Relaxed structures: BaCaS2

In BaCaS2, every S atom was replaced by O or Se. Each began in the structure of BaCaS2, and the atoms and the lattice relaxed within its symmetry.

BaCaS2 (P63/mmc), relaxed in N12 (VASP):
{"group": "P6_3/mmc", "cell": {"a": 4.164, "c": 14.108}, "sites": [["Ba", "2c", "1/3", "2/3", 0.25], ["Ca", "2a", 0, 0, 0], ["S", "4f", "1/3", "2/3", 0.611]]}

BaCaS2 (P63/mmc), relaxed in r2SCAN+D3(BJ)-ATM (our DFT code):
{"group": "P6_3/mmc", "cell": {"a": 4.195, "c": 14.246}, "sites": [["Ba", "2c", "1/3", "2/3", 0.25], ["Ca", "2a", 0, 0, 0], ["S", "4f", "1/3", "2/3", 0.6106]]}

BaCaS2 (P63/mmc), relaxed in HISS (our DFT code):
{"group": "P6_3/mmc", "cell": {"a": 4.21, "c": 14.252}, "sites": [["Ba", "2c", "1/3", "2/3", 0.25], ["Ca", "2a", 0, 0, 0], ["S", "4f", "1/3", "2/3", 0.6114]]}

BaCaS2 (P63/mmc), relaxed in LDA (SIESTA):
{"group": "P6_3/mmc", "cell": {"a": 4.131, "c": 13.931}, "sites": [["Ba", "2c", "1/3", "2/3", 0.25], ["Ca", "2a", 0, 0, 0], ["S", "4f", "1/3", "2/3", 0.6101]]}

BaCaO2 (P63/mmc), relaxed in PBEsol (our DFT code):
{"group": "P6_3/mmc", "cell": {"a": 3.556, "c": 12.05}, "sites": [["Ba", "2c", "1/3", "2/3", 0.25], ["Ca", "2a", 0, 0, 0], ["O", "4f", "1/3", "2/3", 0.6101]]}

BaCaO2 (P63/mmc), relaxed in N12 (VASP):
{"group": "P6_3/mmc", "cell": {"a": 3.559, "c": 12.051}, "sites": [["Ba", "2c", "1/3", "2/3", 0.25], ["Ca", "2a", 0, 0, 0], ["O", "4f", "1/3", "2/3", 0.6099]]}

BaCaO2 (P63/mmc), relaxed in r2SCAN+D3(BJ)-ATM (our DFT code):
{"group": "P6_3/mmc", "cell": {"a": 3.574, "c": 12.122}, "sites": [["Ba", "2c", "1/3", "2/3", 0.25], ["Ca", "2a", 0, 0, 0], ["O", "4f", "1/3", "2/3", 0.6096]]}

BaCaO2 (P63/mmc), relaxed in HISS (our DFT code):
{"group": "P6_3/mmc", "cell": {"a": 3.577, "c": 12.11}, "sites": [["Ba", "2c", "1/3", "2/3", 0.25], ["Ca", "2a", 0, 0, 0], ["O", "4f", "1/3", "2/3", 0.6105]]}

BaCaO2 (P63/mmc), relaxed in HSE06 (our DFT code):
{"group": "P6_3/mmc", "cell": {"a": 3.586, "c": 12.134}, "sites": [["Ba", "2c", "1/3", "2/3", 0.25], ["Ca", "2a", 0, 0, 0], ["O", "4f", "1/3", "2/3", 0.6105]]}

BaCaO2 (P63/mmc), relaxed in LDA (SIESTA):
{"group": "P6_3/mmc", "cell": {"a": 3.524, "c": 11.931}, "sites": [["Ba", "2c", "1/3", "2/3", 0.25], ["Ca", "2a", 0, 0, 0], ["O", "4f", "1/3", "2/3", 0.6094]]}

BaCaSe2 (P63/mmc), relaxed in N12 (VASP):
{"group": "P6_3/mmc", "cell": {"a": 4.34, "c": 14.691}, "sites": [["Ba", "2c", "1/3", "2/3", 0.25], ["Ca", "2a", 0, 0, 0], ["Se", "4f", "1/3", "2/3", 0.6112]]}

BaCaSe2 (P63/mmc), relaxed in HISS (our DFT code):
{"group": "P6_3/mmc", "cell": {"a": 4.379, "c": 14.819}, "sites": [["Ba", "2c", "1/3", "2/3", 0.25], ["Ca", "2a", 0, 0, 0], ["Se", "4f", "1/3", "2/3", 0.6116]]}

BaCaSe2 (P63/mmc), relaxed in LDA (SIESTA):
{"group": "P6_3/mmc", "cell": {"a": 4.292, "c": 14.431}, "sites": [["Ba", "2c", "1/3", "2/3", 0.25], ["Ca", "2a", 0, 0, 0], ["Se", "4f", "1/3", "2/3", 0.6103]]}

BaCaSe2 (P63/mmc), held on the lattice of BaCaS2, relaxed in N12 (VASP):
{"group": "P6_3/mmc", "cell": {"a": 4.164, "c": 14.108}, "sites": [["Ba", "2c", "1/3", "2/3", 0.25], ["Ca", "2a", 0, 0, 0], ["Se", "4f", "1/3", "2/3", 0.6101]]}

BaCaSe2 (P63/mmc), held on the lattice of BaCaS2, relaxed in HISS (our DFT code):
{"group": "P6_3/mmc", "cell": {"a": 4.21, "c": 14.252}, "sites": [["Ba", "2c", "1/3", "2/3", 0.25], ["Ca", "2a", 0, 0, 0], ["Se", "4f", "1/3", "2/3", 0.6106]]}

BaCaSe2 (P63/mmc), held on the lattice of BaCaS2, relaxed in HSE06 (our DFT code):
{"group": "P6_3/mmc", "cell": {"a": 4.216, "c": 14.263}, "sites": [["Ba", "2c", "1/3", "2/3", 0.25], ["Ca", "2a", 0, 0, 0], ["Se", "4f", "1/3", "2/3", 0.6106]]}

BaCaSe2 (P63/mmc), held on the lattice of BaCaS2, relaxed in LDA (SIESTA):
{"group": "P6_3/mmc", "cell": {"a": 4.131, "c": 13.931}, "sites": [["Ba", "2c", "1/3", "2/3", 0.25], ["Ca", "2a", 0, 0, 0], ["Se", "4f", "1/3", "2/3", 0.6093]]}
